Relaxed structures: Sn4Ge9Si3

One point defect at a time was put into Sn4Ge9Si3: Si vacancy (next to 3 Ge and 1 Sn); Ge vacancy (site 3 of 9); Si interstitial. The perfect cell has 32 atoms. Its lattice was held, and the atoms relaxed.

A neutral Si vacancy (next to 3 Ge and 1 Sn) in Sn4Ge9Si3 (P1), 32-atom cell, relaxed in r2SCAN:
31
Lattice="0.0006 8.2439 0.0045 -1.8101 -4.1183 6.9198 14.0171 -2.06 0.0197" pbc="T T T"
Ge 1.325 0.005 0.392
Ge 1.248 4.11 0.422
Ge 8.845 2.373 1.024
Ge 8.842 5.886 1.02
Sn 5.217 0.002 1.342
Sn 5.616 4.11 1.642
Ge 11.243 -2.064 1.664
Si 1.711 2.068 1.71
Ge 11.248 2.08 1.689
Si 1.737 6.167 1.686
Sn 7.927 0.007 1.929
Ge 4.081 -2.086 2.427
Ge 4.063 2.074 2.443
Ge 11.933 4.143 2.939
Ge 11.772 -0.007 3.009
Ge 0.295 -2.031 3.607
Ge 0.198 2.033 3.603
Sn 7.787 4.131 4.069
Si 7.974 0.011 4.52
Ge 10.425 -4.122 4.869
Ge 4.456 -2.006 4.881
Ge 4.462 2.003 4.889
Ge 10.362 0.011 5.045
Sn 0.904 4.111 5.048
Sn 0.93 0.012 5.167
Ge 6.893 -1.956 5.437
Ge 6.896 1.974 5.438
Si 3.444 4.117 5.68
Si 3.488 0.001 5.887
Sn 10.958 -2.092 6.463
Sn 11.004 2.101 6.473

A neutral Si vacancy (next to 3 Ge and 1 Sn) in Sn4Ge9Si3 (P1), 32-atom cell, relaxed in PBEsol:
31
Lattice="0.0008 8.2461 -0.0012 -1.8143 -4.1242 6.9042 13.9819 -2.0602 0.0036" pbc="T T T"
Ge 1.328 -0.001 0.398
Ge 1.234 4.111 0.421
Ge 8.752 2.488 1.041
Ge 8.749 5.786 1.034
Sn 5.216 -0.002 1.329
Sn 5.676 4.105 1.595
Ge 11.169 -2.08 1.661
Si 1.712 2.07 1.699
Ge 11.173 2.097 1.686
Si 1.745 6.162 1.674
Sn 7.942 0.011 1.879
Ge 4.093 -2.115 2.392
Ge 4.071 2.093 2.404
Ge 11.908 4.144 2.925
Ge 11.713 -0.006 2.982
Ge 0.305 -2.032 3.606
Ge 0.179 2.028 3.582
Sn 7.792 4.131 4.031
Si 7.928 0.011 4.476
Ge 4.451 -2.017 4.846
Ge 10.408 -4.132 4.872
Ge 4.461 2.004 4.85
Ge 10.305 0.011 5.029
Sn 0.901 4.101 5.027
Sn 0.92 0.017 5.152
Ge 6.881 -1.965 5.423
Ge 6.887 1.981 5.423
Si 3.44 4.111 5.645
Si 3.481 -0.004 5.839
Sn 10.9 -2.09 6.451
Sn 10.964 2.091 6.465

A neutral Ge vacancy (site 3 of 9) in Sn4Ge9Si3 (P1), 32-atom cell, relaxed in r2SCAN:
31
Lattice="0.0006 8.2439 0.0045 -1.8101 -4.1183 6.9198 14.0171 -2.06 0.0197" pbc="T T T"
Ge 1.345 0.008 0.478
Ge 1.22 4.127 0.5
Ge 8.975 6.139 1.086
Sn 5.287 0.002 1.369
Sn 5.38 4.022 1.358
Si 1.672 2.073 1.774
Si 1.708 6.177 1.754
Ge 11.317 -2.012 1.869
Ge 10.918 2.18 1.911
Sn 8.189 3.721 2.017
Sn 8.016 0.189 2.075
Ge 4.031 2.043 2.43
Ge 4.101 6.118 2.371
Ge 11.717 0.088 3.152
Ge 11.784 4.175 3.199
Ge 0.218 -2.048 3.655
Ge 0.162 2.102 3.661
Si 8.052 4.083 4.634
Si 8.04 0.027 4.684
Ge 4.504 -2.067 4.808
Ge 4.498 2.05 4.875
Sn 0.822 0.024 5.148
Sn 0.907 4.143 5.132
Ge 10.401 -4.073 5.24
Ge 10.397 0.02 5.23
Ge 6.954 -2.071 5.299
Ge 6.949 2.06 5.522
Si 3.432 -0.02 5.687
Si 3.466 4.126 5.697
Sn 11.036 2.091 6.677
Sn 10.831 -2.022 6.78

A neutral Ge vacancy (site 3 of 9) in Sn4Ge9Si3 (P1), 32-atom cell, relaxed in PBEsol:
31
Lattice="0.0008 8.2461 -0.0012 -1.8143 -4.1242 6.9042 13.9819 -2.0602 0.0036" pbc="T T T"
Ge 1.336 0 0.478
Ge 1.217 4.131 0.506
Ge 8.891 6.174 1.04
Sn 5.331 0.037 1.361
Sn 5.354 4.06 1.352
Ge 11.245 -2.047 1.837
Si 1.676 2.066 1.764
Si 1.734 6.186 1.761
Sn 8.12 0.358 1.937
Ge 10.849 2.095 1.875
Sn 8.158 3.725 1.933
Ge 4.132 -2.082 2.398
Ge 4.027 2.06 2.421
Ge 11.69 0.037 3.138
Ge 11.715 4.129 3.147
Ge 0.19 -2.07 3.638
Ge 0.16 2.083 3.654
Si 7.96 -0.016 4.577
Si 7.962 4.122 4.575
Ge 4.537 -2.062 4.845
Ge 4.503 2.05 4.863
Sn 0.817 0.001 5.135
Sn 0.909 4.132 5.118
Ge 10.32 -4.109 5.197
Ge 10.312 0.001 5.193
Ge 6.966 2.05 5.451
Ge 6.953 -2.069 5.586
Si 3.462 -4.115 5.668
Si 3.416 -0.02 5.662
Sn 10.991 2.067 6.635
Sn 10.788 -2.05 6.734
